Tetragonal Zr2ZnGe from first principles

Zr2ZnGe was derived from Zr2ZnAl (P4/mmm) by replacing Al by Ge.

r2SCAN: meta-GGA DFT (our DFT code), gave the structure
PBEsol: plane-wave DFT (our DFT code), relaxed for itself

Computing times, on virtual CPUs of a shared AMD EPYC server
Method | k-points | One run
r2SCAN (our DFT code) | 13×13×5 | 34 s on 1 CPU
r2SCAN (VASP) | 13×13×5 | not given
PBEsol (our DFT code) | 13×13×5 | 20 s on 1 CPU
r2SCAN (our DFT code, second run) | 13×13×5 | 21 s on 1 CPU
HSE06 (our DFT code) | 11×11×4 | 39 s on 4 CPUs
One run is the wall time to compute the 4-atom cell from scratch, at fixed geometry with those k-points, plus any analysis of its bands, orbitals and charges, which differs between methods.

The plasma energy is the unscreened one, from the bands' slopes on the Fermi surface, which was sampled on a fine grid of its own, and not on the k-mesh. It is not the plasmon's energy, which is shifted by transitions between bands. Among metals that have been measured, Drude fits to optical data mostly come within 10% of such values for simple and noble metals. They are up to about 40% lower for transition metals and their compounds, and lower still for strongly correlated ones. The mean over directions is a root mean square, and can be far from the value in any one direction: here the values in the basal plane and along c differ by a factor of up to 1.7. The product ρλ of resistivity and mean free path follows from the Fermi surface alone, which was sampled on a fine grid of its own, and not on the k-mesh. It assumes one mean free path λ for all electrons, and gives neither ρ nor λ by itself. The smaller it is, the less resistivity a thin film's or wire's surfaces add. As a guide to real films it is rough: among metals that have been measured, fits to resistivity against thickness match it for some, and are larger for most, at times tenfold. The mean over directions is a harmonic one, and can be far from the value in any one direction: here the values in the basal plane and along c differ by a factor of up to 2.9.

The crystal is tetragonal (P4/mmm). Its primitive cell in POSCAR format:
Zr2ZnGe
1.0
3.0575 0 0
0 3.0575 0
0 0 7.9314
Ge Zn Zr
1 1 2
Direct
0.5 0.5 0.5
0.5 0.5 0
0 0 0.2524
0 0 0.7476

Property | r2SCAN | PBEsol
Formation energy (eV/atom) | −0.399 | −0.428
Volume per atom (Å³) | 18.54 | 18.00
Drude plasma energy (mean over directions), in eV | 4.73 | 4.89
Resistivity times mean free path, ρλ (mean over directions), in 10⁻¹⁶ Ω m² | 10.5 | 9.7

It has no band gap in r2SCAN, and the states at the Fermi level are mainly Zr d. It has none in HSE06 either.

At 0 K, PBEsol finds an imaginary vibration in a supercell of 128 atoms, which may only come from too few k-points.